Monoclinic HfZrW3C5 from first principles

This crystal was modelled from HfZrTa3C5 (Cm; itself made from TaC by substitution) by replacing Ta by W.

The geometry is from r2SCAN (VASP, 520 eV cutoff) under symmetry constraints. Values from the machine-learned potential SevenNet-0 follow a separate relaxation.

Computing times, on virtual CPUs of a shared server
Method | k-points | One run
r2SCAN (VASP) | 8×8×6 | not given
r2SCAN (GPAW) | 8×8×6 | 6.5 min on 8 CPUs
SCAN (VASP) | 8×8×6 | not given
SevenNet-0 | n/a | under 1 s on 1 CPU
One run is the wall time to compute the 10-atom cell from scratch, at fixed geometry with those k-points, plus any analysis of its bands, orbitals and charges, which differs between methods.

A machine-learned potential finds that this structure, once disturbed, distorts and gains at least 7 meV per atom. The density of states is a broadened average over interpolated bands, and can be 20% or more from the value at the Fermi level itself. The formation energy's elemental references include diamond-cubic C.

The crystal is monoclinic (Cm). Its primitive cell in extended XYZ format, in Å:
10
Lattice="3.5251 -2.2364 -3.5453 3.5251 2.2364 -3.5453 0.0074 0 7.1015" pbc="T T T"
C 4.949 0 0.647
C 0.757 0 2.112
C 3.521 0 3.536
C 6.301 0 -2.046
C 2.118 0 -0.707
Zr 5.632 0 -4.247
Hf 1.413 0 4.245
W 0.103 0 0.065
W 2.778 0 1.352
W 4.191 0 -1.357

Property | r2SCAN | SevenNet-0
Formation energy (eV/atom) | −0.342 | −0.374
Volume per atom (Å³) | 11.21 | 11.28
Bulk modulus (GPa) | n/a | 332
Density of states at E_F (states/eV per atom) | 0.34 | n/a

It has no band gap in r2SCAN, and the states at the Fermi level are mainly W d.

At 0 K, SevenNet-0 finds no imaginary vibration in a supercell of 80 atoms.